Relaxed structures: SiGe

The amount of Ga in SiGe was varied, by putting it in place of one Si atom in cells of 36, 16 and 8 atoms. In each cell the atoms and the lattice relaxed.

Ga substituting for Si in SiGe (P63mc), 5.56% Ga, relaxed in PBEsol (GPAW):
{"group": "R3m", "cell": {"a": 11.756, "c": 19.395}, "sites": [["Ga", "3a", 0, 0, 0.0685], ["Ge", "3a", 0, 0, 0.2775], ["Ge", "3a", 0, 0, 0.6113], ["Ge", "3a", 0, 0, 0.9431], ["Ge", "9b", 0.1096, 0.5548, 0.4437], ["Ge", "9b", 0.1097, 0.5549, 0.779], ["Ge", "9b", 0.1106, 0.5553, 0.1112], ["Ge", "18c", 0.0005, 0.3327, 0.945], ["Si", "3a", 0, 0, 0.4025], ["Si", "3a", 0, 0, 0.7362], ["Si", "9b", 0.1095, 0.5548, 0.9029], ["Si", "9b", 0.1108, 0.2215, 0.9014], ["Si", "9b", 0.1108, 0.5554, 0.2361], ["Si", "18c", 0.0015, 0.3335, 0.0697]]}

Ga substituting for Si in SiGe (P63mc), 12.5% Ga, relaxed in PBEsol (GPAW):
16
Lattice="-3.9072 -0.0022 -6.4974 3.9072 -0.0022 -6.4974 -3.9072 -6.8081 -0.0023" pbc="T T T"
Si -3.894 -4.532 -10.58
Si -1.954 -1.15 -10.536
Ge -1.954 -5.689 -9.775
Ge 0.014 -2.276 -9.727
Si -5.861 -5.659 -7.312
Ga -1.954 -5.696 -7.344
Si -3.934 -2.279 -7.302
Si 0.027 -2.279 -7.302
Ge -3.907 -4.526 -6.485
Ge 0 -4.526 -6.485
Ge -1.954 -1.141 -6.521
Ge 1.954 -1.144 -6.449
Si -3.92 -4.53 -4.082
Si -1.954 -1.131 -4.097
Ge -1.954 -5.67 -3.247
Ge -0.014 -2.274 -3.229

Ga substituting for Si in SiGe (P63mc), 25% Ga, relaxed in PBEsol (GPAW):
8
Lattice="3.9037 0 0 -1.9518 3.3807 0 0 0 13.2363" pbc="T T T"
Si 0 2.254 2.41
Ge 1.952 1.127 3.251
Ga 1.952 1.127 5.701
Ge 0 2.254 6.759
Si 0 2.254 9.139
Ge 1.952 1.127 9.984
Si 1.952 1.127 12.398
Ge 0 2.254 13.232
